Crystal record: MgZn5S3Se3 (P3m1)

MgZn5S3Se3 was derived from MgCd5S3Se3 (P3m1; itself made from CdS by substitution) by replacing Cd by Zn.

Structure relaxed by PBE in the program Quantum ESPRESSO. Also run on that structure: the hybrid HSE06@PBE (GPAW). Relaxed separately: the machine-learned potential SevenNet-0.

Computing times, on virtual CPUs of a shared server
Method | k-points | One run
PBE (Quantum ESPRESSO) | 7×7×1 | 2.9 min on 6 CPUs
HSE06@PBE (GPAW) | 4×4×1 | not given
SevenNet-0 | n/a | under 1 s on 1 CPU
One run is the wall time to compute the 12-atom cell from scratch, at fixed geometry with those k-points, plus any analysis of its bands, orbitals and charges, which differs between methods.

The formation energy's elemental references include the S8 molecule.

Trigonal, P3m1 (No. 156), with a = 3.975 Å, c = 19.532 Å
Mg 1b (1/3, 2/3, 0.0009)
S 1b (1/3, 2/3, 0.1276), 1b (1/3, 2/3, 0.4578), 1c (2/3, 1/3, 0.9590)
Se 1c (2/3, 1/3, 0.2920), 1c (2/3, 1/3, 0.6219), 1b (1/3, 2/3, 0.7934)
Zn 1c (2/3, 1/3, 0.1648), 1c (2/3, 1/3, 0.4944), 1b (1/3, 2/3, 0.3370), 1c (2/3, 1/3, 0.8386), 1b (1/3, 2/3, 0.6665)

Mg has 4 S at 2.44 to 2.47 Å.

Band gap (eV): PBE gives 1.43, HSE06@PBE gives 2.44
Formation energy (eV/atom): PBE gives −0.847, SevenNet-0 gives −0.853
Volume per atom (Å³): PBE gives 22.27, SevenNet-0 gives 22.39
Bulk modulus (GPa): SevenNet-0 gives 59

In PBE the gap is direct; the valence edge is mainly Se p; the conduction edge is mainly Zn s and S s.

At 0 K, SevenNet-0 finds no imaginary vibration in a supercell of 48 atoms.